Computed properties of Sr2Ir2GaSi (P4mm)

Sr2Ir2GaSi was built from Sr2Ir2GaGe (P4mm) by replacing Ge by Si.

Method
Our DFT code relaxed the cell in r2SCAN, with our DFT code's soft PAW datasets, plane waves to 500 eV, Gaussian smearing of 0.1 eV. A copy was also relaxed with PBEsol (our DFT code).

Computing times, on virtual CPUs of a shared AMD EPYC server
Method | k-points | One run
r2SCAN (our DFT code) | 9×9×5 | 51 s on 1 CPU
PBEsol (our DFT code) | 9×9×5 | 57 s on 1 CPU
MS2 (GPAW) | 9×9×5 | not given
HSE06 (our DFT code) | 7×7×4 | 42 s on 4 CPUs
One run is the wall time to compute the 6-atom cell from scratch, at fixed geometry with those k-points, plus any analysis of its bands, orbitals and charges, which differs between methods.

The plasma energy is the unscreened one, from the bands' slopes on the Fermi surface, which was sampled on a fine grid of its own, and not on the k-mesh. It is not the plasmon's energy, which is shifted by transitions between bands. Among metals that have been measured, Drude fits to optical data mostly come within 10% of such values for simple and noble metals. They are up to about 40% lower for transition metals and their compounds, and lower still for strongly correlated ones. The mean over directions is a root mean square. Spin-orbit coupling can matter with Ir: in tests on metals with 5d elements, it lowered the plasma energy by 5% typically and 17% at most. The resistivity is only the part that phonons cause in a perfect, ordered crystal, by the Boltzmann equation with harmonic phonons and no thermal expansion. In tests, half of 74 compounds measured 1.1 to 2 times r2SCAN's value, or 1.2 to 2.1 times PBEsol's, in part from their defects. A quarter measured more, carbides often several times as much, and a few about a third less than was computed. Spin-orbit coupling is left out, and can matter with Ir: in tests with Ta, W, Re, Ir and Pt, leaving it out put the resistivity 4 to 36% low. The mean over directions is the inverse of the mean conductivity, and is near a polycrystal's value.

Structure
{"space_group": "P4mm (No. 99)", "abc_angstrom": [4.242, 4.242, 7.754], "angles": [90, 90, 90], "sites": [["Ga", "1a", 0, 0, 0.5103], ["Si", "1b", 0.5, 0.5, 0.8319], ["Sr", "1a", 0, 0, 0.9972], ["Sr", "1b", 0.5, 0.5, 0.3691], ["Ir", "2c", 0, 0.5, 0.6892]]}

Properties
Formation energy (eV/atom): r2SCAN gives −0.716, PBEsol gives −0.640
Volume per atom (Å³): r2SCAN gives 23.25, PBEsol gives 22.50
Resistivity from phonons at 300 K (mean over directions), in μΩ cm: r2SCAN gives 34.5, PBEsol gives 28.6
Drude plasma energy (mean over directions), in eV: r2SCAN gives 3.21, PBEsol gives 3.31

It has no band gap in r2SCAN. It has none in HSE06 either. TM in the program VASP has no result, as its relaxation didn't settle in 14 steps.

Stability
At 0 K, r2SCAN finds no imaginary vibration in a supercell of 108 atoms.